Relaxed structures: LiTlZnSe2

Films of LiTlZnSe2 were cut with (010) or (110) faces. Each has the bulk's composition, and bare surfaces. Indices refer to the conventional cell of the ordered crystal (C2/m). The in-plane lattice was held at the bulk's, and all atoms relaxed.

LiTlZnSe2 (C2/m), relaxed in PBEsol:
{"group": "C2/m", "cell": {"a": 13.375, "b": 4.13, "c": 10.391, "beta": 126.35}, "sites": [["Li", "4i", 0.1406, 0, 0.4203], ["Se", "4i", 0.0796, 0, 0.837], ["Se", "4i", 0.1673, 0.5, 0.5745], ["Tl", "4i", 0.1687, 0.5, 0.1292], ["Zn", "4i", 0.0484, 0.5, 0.6854]]}

The (010) surface of LiTlZnSe2 (C2/m), 8.3 Å film, relaxed in HSE06:
40
Lattice="11.3292 -0.0255 0 -2.397 10.4023 0 0 0 19.1955" pbc="T T F"
Se 8.565 4.121 6.207
Se 0.367 6.256 6.207
Tl 2.112 0.658 6.478
Tl 6.82 9.719 6.478
Li 6.629 2.506 6.595
Se 4.181 2.692 6.628
Se 4.752 7.685 6.628
Li 2.303 7.871 6.595
Zn -0.402 4.076 6.824
Zn 9.334 6.301 6.824
Tl 2.726 4.724 8.335
Tl 6.206 5.652 8.335
Se 7.301 0.963 8.535
Se 0.261 2.533 8.481
Li 8.973 2.869 8.505
Li -0.041 7.507 8.505
Se 8.671 7.844 8.481
Se 1.632 9.414 8.535
Zn 4.784 1.412 8.586
Zn 4.148 8.965 8.586
Zn -0.318 3.777 10.609
Zn 9.25 6.6 10.609
Li 6.823 2.294 10.69
Se 4.205 2.655 10.715
Se 8.495 4.2 10.661
Se 0.437 6.177 10.661
Se 4.727 7.721 10.715
Li 2.11 8.083 10.69
Tl 1.74 0.464 10.861
Tl 7.192 9.913 10.861
Zn 4.868 1.112 12.371
Zn 4.065 9.265 12.371
Se 0.286 2.496 12.567
Li 9.166 2.657 12.601
Li -0.234 7.72 12.601
Se 8.647 7.881 12.567
Tl 2.354 4.53 12.718
Tl 6.578 5.846 12.718
Se 7.23 1.042 12.988
Se 1.702 9.335 12.988

The (010) surface of LiTlZnSe2 (C2/m), 8.3 Å film, relaxed in PBEsol:
40
Lattice="11.05 0 0 -2.3153 10.1295 0 0 0 19.1955" pbc="T T F"
Se 8.351 4.027 6.223
Se 0.383 6.102 6.223
Tl 1.995 0.621 6.579
Li 6.453 2.391 6.56
Se 4.03 2.711 6.636
Se 4.705 7.418 6.636
Li 2.282 7.738 6.56
Tl 6.739 9.508 6.579
Zn -0.359 3.953 6.888
Zn 9.093 6.177 6.888
Tl 2.667 4.779 8.347
Tl 6.068 5.35 8.347
Se 7.124 0.934 8.549
Se 0.304 2.405 8.519
Li 8.781 2.802 8.515
Li -0.046 7.328 8.515
Se 8.431 7.724 8.519
Se 1.611 9.196 8.549
Zn 4.635 1.446 8.573
Zn 4.099 8.683 8.573
Zn -0.268 3.619 10.623
Se 8.294 4.131 10.647
Se 0.441 5.999 10.647
Zn 9.003 6.511 10.623
Li 6.637 2.263 10.681
Se 4.063 2.66 10.677
Se 4.671 7.47 10.677
Li 2.098 7.866 10.681
Tl 1.7 0.286 10.849
Tl 7.035 9.844 10.849
Zn 4.726 1.112 12.308
Zn 4.009 9.018 12.308
Se 0.338 2.354 12.56
Li 8.965 2.674 12.635
Tl 2.372 4.444 12.617
Tl 6.363 5.686 12.617
Li -0.23 7.456 12.635
Se 8.397 7.776 12.56
Se 7.066 1.037 12.972
Se 1.669 9.092 12.972

The (010) surface of LiTlZnSe2 (C2/m), 8.3 Å film, relaxed in r2SCAN:
40
Lattice="11.2597 -0.0383 0 -2.3943 10.3168 0 0 0 19.1955" pbc="T T F"
Se 8.499 4.081 6.222
Se 0.366 6.197 6.222
Tl 2.045 0.644 6.522
Li 6.574 2.44 6.548
Li 2.292 7.839 6.548
Tl 6.82 9.634 6.522
Se 4.128 2.691 6.634
Se 4.738 7.587 6.634
Zn -0.408 4.04 6.855
Zn 9.273 6.238 6.855
Tl 2.713 4.75 8.353
Tl 6.152 5.528 8.353
Se 7.249 0.937 8.527
Se 0.258 2.5 8.497
Li 8.915 2.83 8.515
Li -0.049 7.449 8.515
Se 8.607 7.779 8.497
Se 1.617 9.341 8.527
Zn 4.744 1.413 8.573
Zn 4.121 8.865 8.573
Zn -0.311 3.726 10.622
Zn 9.177 6.552 10.622
Li 6.778 2.271 10.681
Se 4.174 2.64 10.698
Se 8.444 4.164 10.669
Se 0.422 6.115 10.669
Se 4.691 7.639 10.698
Li 2.088 8.007 10.681
Tl 1.719 0.389 10.842
Tl 7.146 9.89 10.842
Zn 4.841 1.099 12.34
Zn 4.025 9.18 12.34
Se 0.305 2.448 12.561
Li 9.119 2.661 12.647
Li -0.253 7.617 12.647
Se 8.561 7.83 12.561
Tl 2.388 4.495 12.674
Tl 6.478 5.783 12.674
Se 7.193 1.02 12.973
Se 1.672 9.259 12.973

The (110) surface of LiTlZnSe2 (C2/m), 11.6 Å film, relaxed in HSE06:
30
Lattice="7.1578 0.0108 0 -1.1263 8.797 0 0 0 24.1961" pbc="T T F"
Se 4.163 4.603 6.414
Tl 0.189 8.32 6.88
Zn 2.506 3.546 7.451
Li 6.213 4.235 7.672
Se 2.813 8.385 8.134
Li 4.056 6.212 8.357
Se 0.727 2.502 8.467
Se -0.549 6.244 9.313
Tl 4.126 1.964 9.84
Zn 1.69 7.304 9.975
Zn 0.714 4.249 10.256
Se 2.934 5.238 10.691
Tl 6.877 0.135 10.926
Li 5.387 5.446 11.447
Se 2.613 0.068 11.93
Se 6.722 3.388 12.267
Li 2.822 6.807 12.749
Tl 2.458 3.321 13.27
Se 5.276 7.015 13.506
Zn 0.338 7.994 13.941
Zn 6.52 4.949 14.221
Tl 5.21 1.493 14.356
Se 1.6 5.998 14.883
Se 1.45 0.943 15.729
Li 4.153 6.041 15.839
Se 5.396 3.869 16.062
Li 1.996 8.019 16.524
Zn 5.703 8.707 16.745
Tl 0.863 3.923 17.316
Se 4.046 7.65 17.782

The (110) surface of LiTlZnSe2 (C2/m), 11.6 Å film, relaxed in PBEsol:
30
Lattice="6.9993 0 0 -1.1143 8.5635 0 0 0 24.1961" pbc="T T F"
Se 4.008 4.351 6.47
Tl 0.09 8.114 7.008
Zn 2.467 3.268 7.631
Li 6.096 4.058 7.687
Se 2.772 8.238 8.12
Li 3.923 6.02 8.351
Se 0.639 2.29 8.609
Se -0.557 6.06 9.345
Tl 4.172 2.009 9.883
Zn 1.654 7.158 9.939
Zn 0.66 4.083 10.318
Se 2.863 5.085 10.658
Tl 6.656 0.101 10.949
Li 5.271 5.26 11.501
Se 2.558 0.149 11.867
Se 6.566 3.201 12.329
Li 2.738 6.654 12.695
Tl 2.468 3.249 13.247
Se 5.146 6.829 13.538
Zn 0.35 7.831 13.878
Tl 4.952 1.342 14.313
Zn 6.355 4.755 14.257
Se 1.567 5.853 14.852
Se 1.486 1.06 15.587
Li 4.087 5.894 15.845
Se 5.237 3.675 16.076
Li 1.914 7.855 16.509
Zn 6.656 0.083 16.565
Tl 0.92 3.8 17.188
Se 4.002 7.563 17.726

The (110) surface of LiTlZnSe2 (C2/m), 11.6 Å film, relaxed in r2SCAN:
30
Lattice="7.0983 0.0025 0 -1.1271 8.7447 0 0 0 24.1961" pbc="T T F"
Se 4.092 4.484 6.442
Tl 0.146 8.289 6.92
Zn 2.487 3.432 7.535
Li 6.191 4.19 7.659
Se 2.801 8.352 8.127
Li 4.002 6.15 8.352
Se 0.694 2.429 8.541
Se -0.546 6.197 9.314
Tl 4.14 1.997 9.837
Zn 1.676 7.279 9.958
Zn 0.689 4.212 10.286
Se 2.897 5.208 10.682
Tl 6.777 0.134 10.929
Li 5.338 5.397 11.458
Se 2.592 0.085 11.904
Se 6.662 3.339 12.292
Li 2.789 6.772 12.738
Tl 2.477 3.291 13.267
Se 5.23 6.962 13.515
Zn 0.339 7.955 13.91
Zn 6.451 4.89 14.238
Tl 5.114 1.428 14.36
Se 1.574 5.97 14.882
Se 1.462 0.993 15.656
Li 4.125 6.019 15.844
Se 5.325 3.817 16.069
Li 1.936 7.979 16.537
Zn 5.64 8.737 16.661
Tl 0.883 3.878 17.276
Se 4.034 7.685 17.754
